Crystal record: Ga4Te2SeS (Cm)

Ga4Te2SeS was modelled from In4Te2SeS (Cm; itself made from InSe by substitution) by replacing In by Ga.

The geometry is from PBE+D3(BJ) (VASP, 450 eV cutoff) under symmetry constraints. Single-point runs followed with the hybrid HSE06@PBE (GPAW) and SCAN (GPAW). Values from the machine-learned potential PET-OMAD-S+D3(BJ) follow a separate relaxation.

Computing times, on virtual CPUs of a shared server
Method | k-points | One run
PBE+D3(BJ) (VASP) | 7×4×7 | not given
SCAN (GPAW) | 7×4×7 | 6.3 min on 4 CPUs
HSE06@PBE (GPAW) | 4×2×4 | 2.2 min on 2 CPUs
PET-OMAD-S+D3(BJ) | n/a | under 1 s on 1 CPU
One run is the wall time to compute the 8-atom cell from scratch, at fixed geometry with those k-points, plus any analysis of its bands, orbitals and charges, which differs between methods.

Spin-orbit coupling is left out of the properties listed below, though the crystal holds Te. The formation energy's elemental references include the S8 molecule.

The crystal is monoclinic (Cm). Its primitive cell in extended XYZ format, in Å:
8
Lattice="0 3.9014 0 -0.7237 0 6.6392 8.1382 -1.9507 0.1946" pbc="T T T"
S 3.315 0 2.68
Se 6.611 0 5.685
Ga 2.577 0 0.441
Ga 0.164 0 0.074
Ga 2.229 1.951 3.594
Ga -0.208 1.951 3.404
Te 6.65 1.951 2.356
Te 3.321 1.951 6.039

At 0 K, PBE+D3(BJ) finds no imaginary vibration at the zone centre.

Property | Method and value
Band gap (eV) | PBE+D3(BJ) gives 0.54, HSE06@PBE gives 1.06, SCAN gives 0.72
Formation energy (eV/atom) | PBE+D3(BJ) gives −0.447, PET-OMAD-S+D3(BJ) gives −0.415
Volume per atom (Å³) | PBE+D3(BJ) gives 26.42, PET-OMAD-S+D3(BJ) gives 24.78
Bulk modulus (GPa) | PBE+D3(BJ) gives 29, PET-OMAD-S+D3(BJ) gives 36
Harmonic-mean electron mass (m_e) | PBE+D3(BJ) gives 0.315
Harmonic-mean hole mass (m_e) | PBE+D3(BJ) gives 0.23
Shear modulus (GPa) | PBE+D3(BJ) gives 17, PET-OMAD-S+D3(BJ) gives 22

In PBE+D3(BJ) the gap is direct.